Ti4InC2Se (P-6m2)

Ti4InC2Se was modelled from Ti4GaC2Se (P-6m2) by replacing Ga by In.

Method
Our DFT code relaxed the cell in r2SCAN, with our DFT code's soft PAW datasets, plane waves to 500 eV, Gaussian smearing of 0.1 eV. A copy was also relaxed with the hybrid HSE06 (our DFT code) and PBEsol (our DFT code).

Computing times, on virtual CPUs of a shared Intel Xeon server
Method | k-points | One run
r2SCAN (our DFT code) | 13×13×3 | 47 s on 1 CPU
PBEsol (our DFT code) | 13×13×3 | 53 s on 1 CPU
r2SCAN+SOC (our DFT code) | 13×13×3 | 2.8 min on 1 CPU
HSE06 (our DFT code) | 11×11×3 | 59 s on 6 CPUs
HSE12 (our DFT code) | 11×11×3 | 61 s on 6 CPUs
One run is the wall time to compute the 8-atom cell from scratch, at fixed geometry with those k-points, plus any analysis of its bands, orbitals and charges, which differs between methods.

The formation energy's elemental references include diamond-cubic C. The resistivity is only the part that phonons cause in a perfect, ordered crystal, by the Boltzmann equation with harmonic phonons and no thermal expansion. In tests, half of 74 compounds measured 1.1 to 2 times r2SCAN's value, or 1.2 to 2.1 times PBEsol's, in part from their defects. A quarter measured more, carbides often several times as much, and a few about a third less than was computed. The mean over directions is the inverse of the mean conductivity, and is near a polycrystal's value. HSE06 tends to make a metal's bands too wide and its moments too large, so a GGA is often nearer to measurement.

Structure
The crystal is hexagonal (P-6m2). Its primitive cell in fractional coordinates:
a, b, c = 3.196, 3.196, 12.886 Å; α, β, γ = 90°, 90°, 120°
C 0.6667 0.3333 0.2701
C 0.6667 0.3333 0.7299
Ti 0 0 0.3576
Ti 0 0 0.6424
Ti 0.3333 0.6667 0.1868
Ti 0.3333 0.6667 0.8132
In 0 0 0
Se 0.3333 0.6667 0.5

Properties
Method | Formation energy (eV/atom) | Volume per atom (Å³) | Resistivity from phonons at 300 K (mean over directions), in μΩ cm | Bulk modulus (GPa)
r2SCAN | −1.035 | 14.25 | 17.6 | n/a
HSE06 | −1.026 | 14.00 | n/a | n/a
PBEsol | −0.972 | 13.87 | 16.3 | 153

It has no band gap in r2SCAN, and the states at the Fermi level are mainly Ti d. It has none in HSE06 or HSE12 either. r2SCAN-L in the program VASP has no result, as it failed a test of convergence.

Stability
At 0 K, r2SCAN finds no imaginary vibration in a supercell of 400 atoms.